Relaxed structures: LaFeSi

In LaFeSi, a fraction x of the Fe atoms was replaced by Mn. Every composition used one cell of 12 atoms with 4 of these sites, and the atoms and the lattice relaxed.

LaMnSi (P4/nmm), spin-polarized, relaxed in PBEsol:
{"group": "P4/nmm", "origin": 2, "cell": {"a": 3.986, "c": 7.43}, "sites": [["La", "2c", 0.25, 0.25, 0.3249], ["Mn", "2a", 0.25, 0.75, 0], ["Si", "2c", 0.25, 0.25, 0.8248]]}
